Relaxed structures: SiO2

In SiO2, every Si atom was replaced by Ti, Ge or Sn. Each began in the structure of SiO2, and the atoms and the lattice relaxed within its symmetry.

TiO2 (P6422), relaxed in r2SCAN (our DFT code):
{"group": "P6_422", "cell": {"a": 5.71, "c": 6.274}, "sites": [["O", "6j", 0.2124, 0.4248, 0.5], ["Ti", "3c", 0, 0.5, "1/3"]]}

TiO2 (P6422), relaxed in PBE (VASP):
{"group": "P6_422", "cell": {"a": 5.762, "c": 6.331}, "sites": [["O", "6j", 0.2128, 0.4257, 0.5], ["Ti", "3c", 0, 0.5, "1/3"]]}

GeO2 (P6422), unstable to distortion according to a learned potential, relaxed in r2SCAN (our DFT code):
{"group": "P6_422", "cell": {"a": 5.369, "c": 5.889}, "sites": [["Ge", "3c", 0, 0.5, "1/3"], ["O", "6j", 0.1993, 0.3987, 0.5]]}

GeO2 (P6422), unstable to distortion according to a learned potential, relaxed in PBEsol (GPAW):
{"group": "P6_422", "cell": {"a": 5.408, "c": 5.941}, "sites": [["Ge", "3c", 0, 0.5, "1/3"], ["O", "6j", 0.1947, 0.3893, 0.5]]}

SnO2 (P6422), unstable to distortion according to a learned potential, relaxed in r2SCAN (our DFT code):
{"group": "P6_422", "cell": {"a": 5.989, "c": 6.586}, "sites": [["O", "6j", 0.2009, 0.4019, 0.5], ["Sn", "3c", 0, 0.5, "1/3"]]}

SnO2 (P6422), unstable to distortion according to a learned potential, relaxed in PBE (VASP):
{"group": "P6_422", "cell": {"a": 6.033, "c": 6.641}, "sites": [["O", "6j", 0.1975, 0.395, 0.5], ["Sn", "3c", 0, 0.5, "1/3"]]}
